Relaxed structures: Sn2GeSi5

One point defect at a time was put into Sn2GeSi5: Si interstitial; Cu interstitial. The perfect cell has 32 atoms. Its lattice was held, and the atoms relaxed.

Sn2GeSi5 (Pm), relaxed in LDA (Quantum ESPRESSO):
{"group": "Pm", "cell": {"a": 6.96, "b": 4.019, "c": 6.997, "beta": 109.42}, "sites": [["Ge", "1b", 0.3862, 0.5, 0.6083], ["Si", "1a", 0.3824, 0, 0.1427], ["Si", "1a", 0.7432, 0, 0.2341], ["Si", "1b", 0.2494, 0.5, 0.2445], ["Si", "1b", 0.7418, 0.5, 0.7656], ["Si", "1b", 0.8715, 0.5, 0.1248], ["Sn", "1a", 0.2666, 0, 0.7605], ["Sn", "1a", 0.859, 0, 0.6194]]}

A neutral Si interstitial in Sn2GeSi5 (Pm), 32-atom cell, relaxed in LDA (Quantum ESPRESSO):
33
Lattice="-4.674 0 -6.5702 2.3234 8.0389 -6.5606 2.3234 -8.0389 -6.5606" pbc="T T T"
Si 0.099 0.1 -17.165
Si -0.148 -4.045 -14.848
Si -0.111 0.091 -14.846
Si -1.134 -1.945 -14.207
Si -0.407 3.981 -14.157
Sn 2.294 -0.02 -14.051
Si -1.313 1.864 -13.79
Si -1.269 6.08 -13.631
Si -1.173 -1.97 -11.836
Si -1.115 -6.139 -11.714
Sn 2.374 -4.021 -11.387
Sn 2.371 -0.045 -11.372
Si -1.246 1.941 -11.382
Sn 2.398 3.997 -11.325
Si -1.222 6.097 -11.261
Si -2.056 -4.068 -11.19
Ge 1.038 -6.051 -10.654
Ge 0.947 -2.045 -10.668
Si -2.215 -0.135 -10.649
Ge 1.035 1.968 -10.579
Si -2.221 4.008 -10.616
Ge 1.078 6.026 -10.496
Si -1.693 -2.928 -9.252
Si 1.272 -6.079 -8.308
Si 1.276 -2.048 -8.327
Si -2.472 -0.19 -8.299
Si 1.224 1.944 -8.223
Si 1.296 5.984 -8.143
Si -3.474 1.918 -7.565
Sn -0.022 -4.071 -7.483
Sn -0.069 -0.091 -7.517
Sn -0.06 3.973 -7.501
Sn 0.061 -0.03 -4.838

A neutral Cu interstitial in Sn2GeSi5 (Pm), 32-atom cell, relaxed in LDA (Quantum ESPRESSO):
33
Lattice="-4.674 0 -6.5702 2.3234 8.0389 -6.5606 2.3234 -8.0389 -6.5606" pbc="T T T"
Si 0.109 0.026 -17.158
Cu 0.983 2.01 -15.636
Si -0.109 -4.033 -14.831
Si -0.125 -0.025 -14.78
Si -0.125 4.044 -14.78
Sn 2.327 -0.018 -14.023
Si -1.163 2.01 -13.956
Si -1.179 -2.055 -13.944
Si -1.212 -6.029 -11.55
Si -1.218 -2.024 -11.479
Si -1.217 2.01 -11.475
Si -1.218 6.043 -11.479
Sn 2.359 -4.012 -11.38
Sn 2.37 0.013 -11.348
Sn 2.37 4.007 -11.348
Ge 1.004 -6.029 -10.624
Si -2.215 -4.046 -10.598
Ge 1.019 -2.006 -10.592
Si -2.232 -0.004 -10.624
Ge 1.008 2.01 -10.581
Si -2.232 4.023 -10.624
Ge 1.019 6.025 -10.592
Si 1.27 -6.029 -8.289
Si 1.296 -2.003 -8.259
Si -2.433 0.013 -8.27
Si 1.298 2.01 -8.253
Si 1.296 6.022 -8.259
Sn 0.004 -4.002 -7.463
Sn -0.011 0.004 -7.495
Si -3.506 2.01 -7.477
Sn -0.011 4.016 -7.495
Si -3.502 -1.964 -7.383
Sn 0.036 -0.008 -4.82
